Relaxed structures: PdSiS

In PdSiS, every S atom was replaced by Se or Te. Each began in the structure of PdSiS, and the atoms and the lattice relaxed within its symmetry.

PdSiS (Pca21), relaxed in SOGGA (VASP):
{"group": "Pca2_1", "cell": {"a": 5.728, "b": 5.821, "c": 5.665}, "sites": [["Pd", "4a", 0.0089, 0.2463, 0.9978], ["S", "4a", 0.1145, 0.6394, 0.1045], ["Si", "4a", 0.1061, 0.1307, 0.3905]]}

PdSiSe (Pca21), relaxed in PBEsol (VASP):
{"group": "Pca2_1", "cell": {"a": 5.916, "b": 6.017, "c": 5.859}, "sites": [["Pd", "4a", 0.0162, 0.2349, 0.0009], ["Se", "4a", 0.1177, 0.6391, 0.1084], ["Si", "4a", 0.1123, 0.1236, 0.3835]]}

PdSiTe (Pca21), relaxed in PBEsol (VASP):
{"group": "Pca2_1", "cell": {"a": 6.157, "b": 6.229, "c": 6.136}, "sites": [["Pd", "4a", 0.0227, 0.2237, 0.0044], ["Si", "4a", 0.1223, 0.1144, 0.3726], ["Te", "4a", 0.1216, 0.6389, 0.1159]]}

PdSiTe (Pca21), relaxed in SOGGA (VASP):
{"group": "Pca2_1", "cell": {"a": 6.126, "b": 6.192, "c": 6.107}, "sites": [["Pd", "4a", 0.0222, 0.2249, 0.0046], ["Si", "4a", 0.1233, 0.1137, 0.372], ["Te", "4a", 0.1216, 0.6388, 0.1162]]}

PdSiSe (Pca21), held on the lattice of PdSiS, relaxed in r2SCAN (VASP):
{"group": "Pca2_1", "cell": {"a": 5.804, "b": 5.931, "c": 5.734}, "sites": [["Pd", "4a", 0.0173, 0.2344, 0.0008], ["Se", "4a", 0.1171, 0.638, 0.1069], ["Si", "4a", 0.1105, 0.1235, 0.385]]}

PdSiSe (Pca21), held on the lattice of PdSiS, relaxed in PBEsol (VASP):
{"group": "Pca2_1", "cell": {"a": 5.755, "b": 5.849, "c": 5.692}, "sites": [["Pd", "4a", 0.0157, 0.2378, 0.001], ["Se", "4a", 0.1186, 0.6374, 0.1091], ["Si", "4a", 0.1136, 0.122, 0.3827]]}
